Relaxed structures: Rh2Pt

In Rh2Pt, every Rh atom was replaced by Ru or Au. Each began in the structure of Rh2Pt, and the atoms and the lattice relaxed within its symmetry.

Rh2Pt (Immm), relaxed in r2SCAN (our DFT code):
{"group": "Immm", "cell": {"a": 2.721, "b": 3.844, "c": 8.167}, "sites": [["Pt", "2a", 0, 0, 0], ["Rh", "4i", 0, 0, 0.3314]]}

Rh2Pt (Immm), relaxed in PBEsol (our DFT code):
{"group": "Immm", "cell": {"a": 2.706, "b": 3.823, "c": 8.12}, "sites": [["Pt", "2a", 0, 0, 0], ["Rh", "4i", 0, 0, 0.3317]]}

Rh2Pt (Immm), relaxed in r2SCAN+D3(BJ)-ATM (our DFT code):
{"group": "Immm", "cell": {"a": 2.715, "b": 3.837, "c": 8.15}, "sites": [["Pt", "2a", 0, 0, 0], ["Rh", "4i", 0, 0, 0.3315]]}

Rh2Pt (Immm), relaxed in MS1 (VASP):
{"group": "Immm", "cell": {"a": 2.704, "b": 3.822, "c": 8.114}, "sites": [["Pt", "2a", 0, 0, 0], ["Rh", "4i", 0, 0, 0.3321]]}

Rh2Pt (Immm), relaxed in HSE06 (our DFT code):
{"group": "Immm", "cell": {"a": 2.706, "b": 3.827, "c": 8.127}, "sites": [["Pt", "2a", 0, 0, 0], ["Rh", "4i", 0, 0, 0.3309]]}

Rh2Pt (Immm), relaxed in HISS (our DFT code):
{"group": "Immm", "cell": {"a": 2.695, "b": 3.818, "c": 8.109}, "sites": [["Pt", "2a", 0, 0, 0], ["Rh", "4i", 0, 0, 0.3304]]}

Rh2Pt (Immm), relaxed in vdW-DF (SIESTA):
{"group": "Immm", "cell": {"a": 2.787, "b": 3.934, "c": 8.364}, "sites": [["Pt", "2a", 0, 0, 0], ["Rh", "4i", 0, 0, 0.3312]]}

Ru2Pt (Immm), relaxed in r2SCAN+D3(BJ)-ATM (our DFT code):
{"group": "Immm", "cell": {"a": 2.704, "b": 3.789, "c": 8.212}, "sites": [["Pt", "2a", 0, 0, 0], ["Ru", "4i", 0, 0, 0.324]]}

Ru2Pt (Immm), relaxed in HSE06 (our DFT code):
{"group": "Immm", "cell": {"a": 2.688, "b": 3.772, "c": 8.197}, "sites": [["Pt", "2a", 0, 0, 0], ["Ru", "4i", 0, 0, 0.3222]]}

Ru2Pt (Immm), relaxed in HISS (our DFT code):
{"group": "Immm", "cell": {"a": 2.676, "b": 3.759, "c": 8.166}, "sites": [["Pt", "2a", 0, 0, 0], ["Ru", "4i", 0, 0, 0.322]]}

Au2Pt (Immm), relaxed in r2SCAN (our DFT code):
{"group": "Immm", "cell": {"a": 2.865, "b": 4.063, "c": 8.607}, "sites": [["Au", "4i", 0, 0, 0.3351], ["Pt", "2a", 0, 0, 0]]}

Au2Pt (Immm), relaxed in PBEsol (our DFT code):
{"group": "Immm", "cell": {"a": 2.842, "b": 4.022, "c": 8.549}, "sites": [["Au", "4i", 0, 0, 0.3349], ["Pt", "2a", 0, 0, 0]]}

Au2Pt (Immm), relaxed in r2SCAN+D3(BJ)-ATM (our DFT code):
{"group": "Immm", "cell": {"a": 2.861, "b": 4.051, "c": 8.581}, "sites": [["Au", "4i", 0, 0, 0.335], ["Pt", "2a", 0, 0, 0]]}

Au2Pt (Immm), relaxed in MS1 (VASP):
{"group": "Immm", "cell": {"a": 2.828, "b": 4.013, "c": 8.522}, "sites": [["Au", "4i", 0, 0, 0.3351], ["Pt", "2a", 0, 0, 0]]}

Au2Pt (Immm), relaxed in HSE06 (our DFT code):
{"group": "Immm", "cell": {"a": 2.853, "b": 4.062, "c": 8.632}, "sites": [["Au", "4i", 0, 0, 0.3351], ["Pt", "2a", 0, 0, 0]]}

Au2Pt (Immm), relaxed in HISS (our DFT code):
{"group": "Immm", "cell": {"a": 2.848, "b": 4.06, "c": 8.614}, "sites": [["Au", "4i", 0, 0, 0.3351], ["Pt", "2a", 0, 0, 0]]}

Au2Pt (Immm), relaxed in vdW-DF (SIESTA):
{"group": "Immm", "cell": {"a": 2.951, "b": 4.196, "c": 8.893}, "sites": [["Au", "4i", 0, 0, 0.3352], ["Pt", "2a", 0, 0, 0]]}

Au2Pt (Immm), held on the lattice of Rh2Pt, relaxed in r2SCAN (our DFT code):
{"group": "Immm", "cell": {"a": 2.721, "b": 3.844, "c": 8.167}, "sites": [["Au", "4i", 0, 0, 0.3342], ["Pt", "2a", 0, 0, 0]]}

Au2Pt (Immm), held on the lattice of Rh2Pt, relaxed in PBEsol (our DFT code):
{"group": "Immm", "cell": {"a": 2.706, "b": 3.823, "c": 8.12}, "sites": [["Au", "4i", 0, 0, 0.3342], ["Pt", "2a", 0, 0, 0]]}

Au2Pt (Immm), held on the lattice of Rh2Pt, relaxed in r2SCAN+D3(BJ)-ATM (our DFT code):
{"group": "Immm", "cell": {"a": 2.715, "b": 3.837, "c": 8.15}, "sites": [["Au", "4i", 0, 0, 0.3342], ["Pt", "2a", 0, 0, 0]]}

Au2Pt (Immm), held on the lattice of Rh2Pt, relaxed in HSE06 (our DFT code):
{"group": "Immm", "cell": {"a": 2.706, "b": 3.827, "c": 8.127}, "sites": [["Au", "4i", 0, 0, 0.3342], ["Pt", "2a", 0, 0, 0]]}

Au2Pt (Immm), held on the lattice of Rh2Pt, relaxed in HISS (our DFT code):
{"group": "Immm", "cell": {"a": 2.695, "b": 3.818, "c": 8.11}, "sites": [["Au", "4i", 0, 0, 0.3342], ["Pt", "2a", 0, 0, 0]]}
